Relaxed structures: MoN

A uniaxial stress strained MoN along [0001]. Positive strain is tensile. The atoms and the rest of the lattice relaxed, so that the only stress is the imposed one.

MoN (P63/mmc), -1.5% uniaxial strain along [0001], relaxed in PBE (VASP):
{"group": "P6_3/mmc", "cell": {"a": 2.872, "c": 11.239}, "sites": [["Mo", "2a", 0, 0, 0], ["Mo", "2b", 0, 0, 0.25], ["N", "4f", "1/3", "2/3", 0.1291]]}

MoN (P63/mmc), -3% uniaxial strain along [0001], relaxed in PBE (VASP):
{"group": "P6_3/mmc", "cell": {"a": 2.884, "c": 11.068}, "sites": [["Mo", "2a", 0, 0, 0], ["Mo", "2b", 0, 0, 0.25], ["N", "4f", "1/3", "2/3", 0.1287]]}

MoN (P63/mmc), -4.5% uniaxial strain along [0001], relaxed in PBE (VASP):
{"group": "P6_3/mmc", "cell": {"a": 2.898, "c": 10.897}, "sites": [["Mo", "2a", 0, 0, 0], ["Mo", "2b", 0, 0, 0.25], ["N", "4f", "1/3", "2/3", 0.1284]]}

MoN (P63/mmc), -4.5% uniaxial strain along [0001], other dimensions held, relaxed in PBE (VASP):
{"group": "P6_3/mmc", "cell": {"a": 2.86, "c": 10.897}, "sites": [["Mo", "2a", 0, 0, 0], ["Mo", "2b", 0, 0, 0.25], ["N", "4f", "1/3", "2/3", 0.1284]]}
